Cs2MoI6 (P-3m1)

Cs2MoI6 was derived from Cs2UCl6 (P-3m1) by replacing Cl by I, then replacing U by Mo.

How was it computed?
Our DFT code relaxed the cell in PBEsol, with our DFT code's soft PAW datasets, plane waves to 420 eV, Gaussian smearing of 0.1 eV. A copy was also relaxed with the machine-learned potential SevenNet-0 and r2SCAN (VASP).

Computing times, on virtual CPUs of a shared AMD EPYC server
Method | k-points | One run
PBEsol (our DFT code) | 5×5×5 | 2.7 min on 1 CPU
r2SCAN (VASP) | 5×5×5 | not given
M06-SX (VASP) | 3×3×3 | not given
HSE06 (our DFT code) | 5×5×5 | 4.3 min on 16 CPUs
SevenNet-0 | n/a | under 1 s on 1 CPU
One run is the wall time to compute the 9-atom cell from scratch, at fixed geometry with those k-points, plus any analysis of its bands, orbitals and charges, which differs between methods.

PBEsol often misses the gap of magnetic compounds like this one. The formation energy's elemental references include the I2 molecule. The density of states is a broadened average over interpolated bands, and can be 20% or more from the value at the Fermi level itself. Bulk Cs2MoI6 was computed with parallel spins. At its relaxed geometry under PBEsol, the lower of two antiparallel starts ends about 20 meV per magnetic atom higher, and no other order was tried.

Where are the atoms?
The crystal is trigonal (P-3m1). Its primitive cell in extended XYZ format, in Å:
9
Lattice="7.9183 0 0 -3.9592 6.8575 0 0 0 6.5943" pbc="T T T"
I 5.983 1.117 5.005
I 3.959 4.623 5.005
I 1.935 1.117 5.005
I -2.024 5.74 1.589
I 0 2.234 1.589
I 2.024 5.74 1.589
Cs 3.959 2.286 1.56
Cs 0 4.572 5.035
Mo 0 0 0

What is known of its stability?
At 0 K, PBEsol finds no imaginary vibration at the zone centre.

What does the calculation predict?
Property | PBEsol | SevenNet-0 | r2SCAN
Formation energy (eV/atom) | −1.000 | −1.010 | −1.138
Spin moment per atom (μB) | 0.22 | n/a | 0.22
Volume per atom (Å³) | 39.79 | 48.21 | 43.30
Bulk modulus (GPa) | 12 | 7 | n/a
Density of states at E_F (states/eV per atom) | 0.51 | n/a | 0.52

It has no band gap in PBEsol, and the states at the Fermi level are mainly Mo d and I p. PBEsol+DMFT in the program w2dynamics has no result, as its self-consistent loop didn't settle.